Orthorhombic VCr3C4 from first principles

This crystal was modelled from VCr3N4 (Pmmm; itself made from CrN by substitution) by replacing N by C.

We optimised the atoms and lattice with plane-wave PBE, keeping the symmetry. We then ran the hybrid HSE06 on the result. For comparison we relaxed it with the machine-learned potential PET-OMat-S.

Computing times, on virtual CPUs of a shared Intel Xeon (Granite Rapids) server
Method | k-points | One run
PBE | 13×9×7 | 2.2 min on 2 CPUs
HSE06 | 7×5×4 | 2.5 min on 4 CPUs
PET-OMat-S | n/a | under 1 s on 1 CPU
One run is the wall time to compute the 8-atom cell from scratch, at fixed geometry with those k-points, plus any analysis of its bands, orbitals and charges, which differs between methods.

The density of states is a broadened average over interpolated bands, and can be 20% or more from the value at the Fermi level itself. The formation energy's elemental references include diamond-cubic C. Bulk VCr3C4 was computed with parallel spins. At its relaxed geometry under PBE, the lower of two antiparallel starts ends within 15 meV per magnetic atom, so the true order is left open.

Orthorhombic, Pmmm (No. 47), with a = 2.905 Å, b = 4.110 Å, c = 5.790 Å
C 1e (0, 1/2, 0), 2s (1/2, 0, 0.254), 1g (0, 1/2, 1/2)
V 1a (0, 0, 0)
Cr 2t (1/2, 1/2, 0.248), 1c (0, 0, 1/2)

At 0 K, PET-OMat-S finds no imaginary vibration in a supercell of 32 atoms.

Property | Method and value
Formation energy (eV/atom) | PBE gives −0.049, PET-OMat-S gives −0.029
Spin moment per atom (μB) | PBE gives 0.39, HSE06 gives 0.83
Volume per atom (Å³) | PBE gives 8.64, PET-OMat-S gives 8.57
Bulk modulus (GPa) | PET-OMat-S gives 274
Density of states at E_F (states/eV per atom) | PBE gives 0.93

It has no band gap in PBE, and the states at the Fermi level are mainly Cr d.